K6NbVSe8 (R3)

K6NbVSe8 was built from K3SbSe4 (R3c) by replacing 50% of the Sb by Nb in an ordered pattern, then replacing Sb by V.

Method
VASP relaxed the cell in r2SCAN, with PBE PAW potentials (K_sv, V_sv, Se, Nb_sv), a 500 eV cutoff, Gaussian smearing of 0.02 eV. A copy was also relaxed with PBEsol (VASP) and the machine-learned potential PET-MAD-S 1.6.

Computing times, on virtual CPUs of a shared server
Method | k-points | One run
r2SCAN (VASP) | 4×4×4 | not given
r2SCAN (GPAW) | 4×4×4 | 8.1 min on 8 CPUs
PBEsol (VASP) | 4×4×4 | not given
PET-MAD-S 1.6 | n/a | under 1 s on 1 CPU
One run is the wall time to compute the 16-atom cell from scratch, at fixed geometry with those k-points, plus any analysis of its bands, orbitals and charges, which differs between methods.

Structure
data_K6NbVSe8
_symmetry_space_group_name_H-M 'R3'
_symmetry_Int_Tables_number 146
_cell_length_a 11.688
_cell_length_b 11.688
_cell_length_c 12.982
_cell_angle_alpha 90
_cell_angle_beta 90
_cell_angle_gamma 120
loop_
_atom_site_label
_atom_site_fract_x
_atom_site_fract_y
_atom_site_fract_z
K1 0.1136 0.3236 0.324
K2 0.3453 0.2234 0.1576
Se1 0.0814 0.2243 0.0641
Se2 0 0 0.3288
Se3 0.1352 0.2127 0.5597
Se4 0 0 0.8224
Nb1 0 0 0.0062
V1 0 0 0.5032

Properties
Property | r2SCAN | PBEsol | PET-MAD-S 1.6
Band gap (eV) | 1.58 | 1.28 | n/a
Formation energy (eV/atom) | −1.279 | −1.030 | −1.296
Volume per atom (Å³) | 31.99 | 30.87 | 31.88
Bulk modulus (GPa) | n/a | n/a | 18
Harmonic-mean electron mass (m_e) | 1.412 | 1.224 | n/a
Harmonic-mean hole mass (m_e) | 1.20 | 1.08 | n/a

In r2SCAN the gap is direct; the valence edge is mainly Se p; the conduction edge is mainly V d.

Stability
At 0 K, PET-MAD-S 1.6 finds no imaginary vibration at the zone centre.